Relaxed structures: La2Cu2O5

In La2Cu2O5, every O atom was replaced by S or Se. Each began in the structure of La2Cu2O5, and the atoms and the lattice relaxed within its symmetry.

La2Cu2O5 (P42/m), relaxed in r2SCAN (our DFT code):
{"group": "P4_2/m", "cell": {"a": 6.633, "c": 5.555}, "sites": [["Cu", "4j", 0.3148, 0.4114, 0.5], ["La", "4j", 0.1104, 0.2676, 0], ["O", "2e", 0, 0, 0.25], ["O", "8k", 0.2164, 0.5922, 0.2415]]}

La2Cu2O5 (P42/m), relaxed in PBEsol (our DFT code):
{"group": "P4_2/m", "cell": {"a": 6.577, "c": 5.522}, "sites": [["Cu", "4j", 0.3149, 0.4115, 0.5], ["La", "4j", 0.1103, 0.2676, 0], ["O", "2e", 0, 0, 0.25], ["O", "8k", 0.2144, 0.5921, 0.241]]}

La2Cu2O5 (P42/m), relaxed in BEEF-vdW (VASP):
{"group": "P4_2/m", "cell": {"a": 6.701, "c": 5.643}, "sites": [["Cu", "4j", 0.3123, 0.4105, 0.5], ["La", "4j", 0.1113, 0.2658, 0], ["O", "2e", 0, 0, 0.25], ["O", "8k", 0.2119, 0.5934, 0.2408]]}

La2Cu2O5 (P42/m), relaxed in HSE06 (our DFT code):
{"group": "P4_2/m", "cell": {"a": 6.625, "c": 5.558}, "sites": [["Cu", "4j", 0.3107, 0.4103, 0.5], ["La", "4j", 0.1115, 0.2666, 0], ["O", "2e", 0, 0, 0.25], ["O", "8k", 0.2156, 0.5936, 0.2408]]}

La2Cu2S5 (P42/m), relaxed in BEEF-vdW (VASP):
{"group": "P4_2/m", "cell": {"a": 7.846, "c": 6.638}, "sites": [["Cu", "4j", 0.3156, 0.4065, 0.5], ["La", "4j", 0.1174, 0.2698, 0], ["S", "2e", 0, 0, 0.25], ["S", "8k", 0.2058, 0.5858, 0.2402]]}

La2Cu2S5 (P42/m), relaxed in HSE06 (our DFT code):
{"group": "P4_2/m", "cell": {"a": 7.807, "c": 6.546}, "sites": [["Cu", "4j", 0.3126, 0.4082, 0.5], ["La", "4j", 0.1146, 0.2706, 0], ["S", "2e", 0, 0, 0.25], ["S", "8k", 0.2078, 0.5883, 0.2387]]}

La2Cu2Se5 (P42/m), relaxed in PBEsol (our DFT code):
{"group": "P4_2/m", "cell": {"a": 8.006, "c": 6.828}, "sites": [["Cu", "4j", 0.3181, 0.4089, 0.5], ["La", "4j", 0.117, 0.2715, 0], ["Se", "2e", 0, 0, 0.25], ["Se", "8k", 0.2045, 0.5853, 0.2395]]}

La2Cu2Se5 (P42/m), relaxed in BEEF-vdW (VASP):
{"group": "P4_2/m", "cell": {"a": 8.204, "c": 6.989}, "sites": [["Cu", "4j", 0.3148, 0.4059, 0.5], ["La", "4j", 0.1177, 0.2705, 0], ["Se", "2e", 0, 0, 0.25], ["Se", "8k", 0.2023, 0.5859, 0.24]]}

La2Cu2Se5 (P42/m), relaxed in HSE06 (our DFT code):
{"group": "P4_2/m", "cell": {"a": 8.138, "c": 6.882}, "sites": [["Cu", "4j", 0.3131, 0.4076, 0.5], ["La", "4j", 0.1165, 0.2706, 0], ["Se", "2e", 0, 0, 0.25], ["Se", "8k", 0.2041, 0.5874, 0.2385]]}
